Trigonal Ti2Nb3ZrN6 from first principles

This crystal was built from Ti2Nb3CrN6 (P3m1; itself made from TiN by substitution) by replacing Cr by Zr.

We optimised the atoms and lattice with plane-wave PBEsol in GPAW, keeping the symmetry. For comparison we relaxed it with the machine-learned potential SevenNet-l3i5.

Computing times, on virtual CPUs of a shared server
Method | k-points | One run
PBEsol (GPAW) | 11×11×2 | 2.4 min on 8 CPUs
LAK (VASP) | 11×11×2 | not given
SevenNet-l3i5 | n/a | 1.2 s on 1 CPU
One run is the wall time to compute the 12-atom cell from scratch, at fixed geometry with those k-points, plus any analysis of its bands, orbitals and charges, which differs between methods.

A machine-learned potential finds that this structure, once disturbed, distorts and gains at least 15 meV per atom. The density of states is a broadened average over interpolated bands, and can be 20% or more from the value at the Fermi level itself.

The crystal is trigonal, P3m1 (No. 156), with a = 3.065 Å, c = 15.164 Å. Its sites are N 1c (2/3, 1/3, 0.0919), 1a (0, 0, 0.2480), 1b (1/3, 2/3, 0.4175), 1c (2/3, 1/3, 0.5873), 1a (0, 0, 0.7422), 1b (1/3, 2/3, 0.9124); Ti 1b (1/3, 2/3, 0.1709), 1b (1/3, 2/3, 0.6650); Zr 1a (0, 0, 0.0015); Nb 1c (2/3, 1/3, 0.3318), 1a (0, 0, 0.5028), 1c (2/3, 1/3, 0.8285).

At 0 K, SevenNet-l3i5 finds it unstable, with imaginary vibration in a supercell of 48 atoms (down to 111i cm⁻¹).

Formation energy (eV/atom): PBEsol gives −1.559, SevenNet-l3i5 gives −1.327
Volume per atom (Å³): PBEsol gives 10.28, SevenNet-l3i5 gives 10.77
Bulk modulus (GPa): SevenNet-l3i5 gives 273
Density of states within 0.4 eV of E_F (states/eV per atom): PBEsol gives 0.41

It has no band gap in PBEsol, and the states at the Fermi level are mainly Nb d and Ti d.